Hexagonal ScNb2Zn6 from first principles

This crystal was derived from ScZr2Zn6 (P6/mmm) by replacing Zr by Nb.

Method
The geometry is from r2SCAN (our DFT code, 500 eV cutoff) under symmetry constraints. Values from PBEsol (our DFT code) follow a separate relaxation.

Computing times, on virtual CPUs of a shared AMD EPYC server
Method | k-points | One run
r2SCAN (our DFT code) | 5×5×11 | 29 s on 1 CPU
PBEsol (our DFT code) | 5×5×11 | 17 s on 1 CPU
LAK (VASP) | 5×5×11 | not given
TM (VASP) | 5×5×11 | not given
HSE06 (our DFT code) | 5×5×10 | 81 s on 6 CPUs
PBEsol+DMFT (w2dynamics) | 14×6×6 | not given
One run is the wall time to compute the 9-atom cell from scratch, at fixed geometry with those k-points, plus any analysis of its bands, orbitals and charges, which differs between methods. DMFT's k-points and times are for primitive cells, which can have fewer atoms, and one run covers its bands and all the iterations of its loop.

The resistivity is only the part that phonons cause in a perfect, ordered crystal, by the Boltzmann equation with harmonic phonons and no thermal expansion. In tests, half of 74 compounds measured 1.1 to 2 times r2SCAN's value, or 1.2 to 2.1 times PBEsol's, in part from their defects. A quarter measured more, carbides often several times as much, and a few about a third less than was computed. With a mean free path under about 3 nm a real metal's resistivity begins to saturate. That is left out, and may be why PBEsol puts titanium's and vanadium's about 25% high. Vanadium's is 60% high in r2SCAN, which makes its coupling too strong. The mean over directions is the inverse of the mean conductivity, and is near a polycrystal's value.

Structure
Hexagonal, P6/mmm (No. 191), with a = 7.364 Å, c = 3.009 Å
Sc 1a (0, 0, 0)
Zn 6k (0, 0.3359, 1/2)
Nb 2c (1/3, 2/3, 0)

Properties
Property | r2SCAN | PBEsol
Formation energy (eV/atom) | −0.182 | −0.154
Volume per atom (Å³) | 15.70 | 15.39
Resistivity from phonons at 300 K (mean over directions), in μΩ cm | n/a | 63.6
Bulk modulus (GPa) | n/a | 128

It has no band gap in r2SCAN. It has none in HSE06 either. Dynamical mean-field theory (PBEsol+DMFT in w2dynamics; U = 3 eV and J = 0.48 eV on Nb d) describes the paramagnet at 600 K. Such results depend on U and J. The paramagnet is a Fermi liquid. It has a mass enhancement of 1.1 and no large unscreened d moment.

Stability
At 0 K, PBEsol finds no imaginary vibration in a supercell of 144 atoms.